Relaxed structures: SnSi4C5

Hydrostatic pressure was applied to SnSi4C5. The atoms and the lattice relaxed at each pressure.

SnSi4C5 (P3m1), at 1.5 GPa, relaxed in PBE (VASP):
{"group": "P3m1", "cell": {"a": 3.185, "c": 13.107}, "sites": [["C", "1a", 0, 0, 0.5408], ["C", "1a", 0, 0, 0.9687], ["C", "1b", "1/3", "2/3", 0.3495], ["C", "1c", "2/3", "1/3", 0.1581], ["C", "1c", "2/3", "1/3", 0.7291], ["Si", "1a", 0, 0, 0.3966], ["Si", "1b", "1/3", "2/3", 0.2052], ["Si", "1c", "2/3", "1/3", 0.0137], ["Si", "1c", "2/3", "1/3", 0.5879], ["Sn", "1a", 0, 0, 0.8003]]}

SnSi4C5 (P3m1), at 3 GPa, relaxed in PBE (VASP):
{"group": "P3m1", "cell": {"a": 3.176, "c": 13.075}, "sites": [["C", "1a", 0, 0, 0.5407], ["C", "1a", 0, 0, 0.9687], ["C", "1b", "1/3", "2/3", 0.3495], ["C", "1c", "2/3", "1/3", 0.1582], ["C", "1c", "2/3", "1/3", 0.7291], ["Si", "1a", 0, 0, 0.3965], ["Si", "1b", "1/3", "2/3", 0.2052], ["Si", "1c", "2/3", "1/3", 0.0137], ["Si", "1c", "2/3", "1/3", 0.5879], ["Sn", "1a", 0, 0, 0.8005]]}

SnSi4C5 (P3m1), at 6 GPa, relaxed in PBE (VASP):
{"group": "P3m1", "cell": {"a": 3.16, "c": 13.016}, "sites": [["C", "1a", 0, 0, 0.5407], ["C", "1a", 0, 0, 0.9687], ["C", "1b", "1/3", "2/3", 0.3495], ["C", "1c", "2/3", "1/3", 0.1582], ["C", "1c", "2/3", "1/3", 0.729], ["Si", "1a", 0, 0, 0.3965], ["Si", "1b", "1/3", "2/3", 0.2052], ["Si", "1c", "2/3", "1/3", 0.0137], ["Si", "1c", "2/3", "1/3", 0.5878], ["Sn", "1a", 0, 0, 0.8007]]}
